Ba2Bi5As (Cm)

Ba2Bi5As was built from BaAs3 (C2/m) by replacing 83.3% of the As by Bi in an ordered pattern.

The geometry is from r2SCAN (VASP, 520 eV cutoff) under symmetry constraints. Single-point runs followed with the hybrid HSE06 (VASP). Values from PBEsol (VASP) and the machine-learned potential MACE-MPA-0 follow a separate relaxation.

Computing times, on virtual CPUs of a shared Intel Xeon server
Method | k-points | One run
r2SCAN (VASP) | 6×6×7 | not given
r2SCAN (GPAW) | 6×6×7 | 6.6 min on 8 CPUs
PBEsol (VASP) | 6×6×7 | not given
HSE06 (VASP) | 6×6×6 | not given
MACE-MPA-0 | n/a | under 1 s on 1 CPU
One run is the wall time to compute the 8-atom cell from scratch, at fixed geometry with those k-points, plus any analysis of its bands, orbitals and charges, which differs between methods. HSE06 (VASP) takes its exact exchange from every second k-point along each axis.

HSE06 tends to make a metal's bands too wide and its moments too large, so a GGA is often nearer to measurement. The density of states is a broadened average over interpolated bands, and can be 20% or more from the value at the Fermi level itself.

Property | r2SCAN | HSE06 | PBEsol | MACE-MPA-0
Formation energy (eV/atom) | −0.580 | n/a | −0.486 | −0.460
Volume per atom (Å³) | 36.91 | n/a | 34.69 | 37.04
Bulk modulus (GPa) | n/a | n/a | n/a | 29
Density of states within 0.4 eV of E_F (states/eV per atom) | 0.25 | 0.20 | 0.33 | n/a

It has no band gap in r2SCAN, and the states at the Fermi level are mainly Bi p. It has none in HSE06 either.

At 0 K, MACE-MPA-0 finds no imaginary vibration in a supercell of 64 atoms. Its r2SCAN energy of mixing from BaAs3 and BaBi3 in the C2/m structure is +34 meV/atom.

The crystal is monoclinic (Cm). Its primitive cell in extended XYZ format, in Å:
8
Lattice="-2.2509 -4.3355 -5.1303 -2.2509 4.3355 -5.1303 6.6358 0 -0.0042" pbc="T T T"
Bi -0.931 0 -5.3
Bi 2.419 -2.333 -6.415
Bi -0.269 2.541 -3.761
Bi -0.269 -2.541 -3.761
Bi 2.419 2.333 -6.415
As 2.961 0 -4.992
Ba 1.398 0 -1.86
Ba 0.808 0 -8.557